Relaxed structures: ZrPt3Si4

Biaxial strain was applied to ZrPt3Si4 in the (001) plane. Positive strain is tensile. Indices refer to the conventional cell of the ordered crystal (Pm). The atoms and the rest of the lattice relaxed, so that the only stress is the imposed one.

ZrPt3Si4 (Pm), -3% biaxial strain in the (001) plane, relaxed in PBEsol (VASP):
{"group": "Pm", "cell": {"a": 5.517, "b": 3.515, "c": 6.428, "beta": 90.2}, "sites": [["Pt", "1a", 0.0134, 0, 0.8034], ["Pt", "1a", 0.502, 0, 0.6801], ["Pt", "1b", 0.9981, 0.5, 0.2063], ["Si", "1a", 0.1488, 0, 0.4311], ["Si", "1a", 0.6839, 0, 0.0488], ["Si", "1b", 0.3321, 0.5, 0.9227], ["Si", "1b", 0.8274, 0.5, 0.597], ["Zr", "1b", 0.4942, 0.5, 0.3106]]}

ZrPt3Si4 (Pm), -1.5% biaxial strain in the (001) plane, relaxed in PBEsol (VASP):
{"group": "Pm", "cell": {"a": 5.602, "b": 3.57, "c": 6.303, "beta": 90.12}, "sites": [["Pt", "1a", 0.0147, 0, 0.8061], ["Pt", "1a", 0.5028, 0, 0.6789], ["Pt", "1b", 0.997, 0.5, 0.2068], ["Si", "1a", 0.1485, 0, 0.4294], ["Si", "1a", 0.6855, 0, 0.0518], ["Si", "1b", 0.3303, 0.5, 0.9166], ["Si", "1b", 0.8302, 0.5, 0.5979], ["Zr", "1b", 0.4909, 0.5, 0.3124]]}

ZrPt3Si4 (Pm), +1.5% biaxial strain in the (001) plane, relaxed in PBEsol (VASP):
{"group": "Pm", "cell": {"a": 5.773, "b": 3.678, "c": 6.061, "beta": 90.14}, "sites": [["Pt", "1a", 0.0149, 0, 0.808], ["Pt", "1a", 0.502, 0, 0.6828], ["Pt", "1b", 0.996, 0.5, 0.2059], ["Si", "1a", 0.1497, 0, 0.4233], ["Si", "1a", 0.6962, 0, 0.0631], ["Si", "1b", 0.3207, 0.5, 0.9021], ["Si", "1b", 0.8346, 0.5, 0.5997], ["Zr", "1b", 0.4858, 0.5, 0.3151]]}

ZrPt3Si4 (Pm), +3% biaxial strain in the (001) plane, relaxed in PBEsol (VASP):
{"group": "Pm", "cell": {"a": 5.858, "b": 3.733, "c": 5.93, "beta": 90.08}, "sites": [["Pt", "1a", 0.0128, 0, 0.8042], ["Pt", "1a", 0.5003, 0, 0.6945], ["Pt", "1b", 0.9958, 0.5, 0.2034], ["Si", "1a", 0.1541, 0, 0.4167], ["Si", "1a", 0.7099, 0, 0.0759], ["Si", "1b", 0.3082, 0.5, 0.8914], ["Si", "1b", 0.8342, 0.5, 0.5999], ["Zr", "1b", 0.4847, 0.5, 0.314]]}

ZrPt3Si4 (Pm), +3% biaxial strain in the (001) plane, other dimensions held, relaxed in PBEsol (VASP):
{"group": "Pm", "cell": {"a": 5.858, "b": 3.733, "c": 6.181, "beta": 90.1}, "sites": [["Pt", "1a", 0.0105, 0, 0.7992], ["Pt", "1a", 0.4954, 0, 0.689], ["Pt", "1b", 0.0003, 0.5, 0.2118], ["Si", "1a", 0.1558, 0, 0.4236], ["Si", "1a", 0.7112, 0, 0.0682], ["Si", "1b", 0.3086, 0.5, 0.8986], ["Si", "1b", 0.8291, 0.5, 0.5995], ["Zr", "1b", 0.4891, 0.5, 0.3101]]}
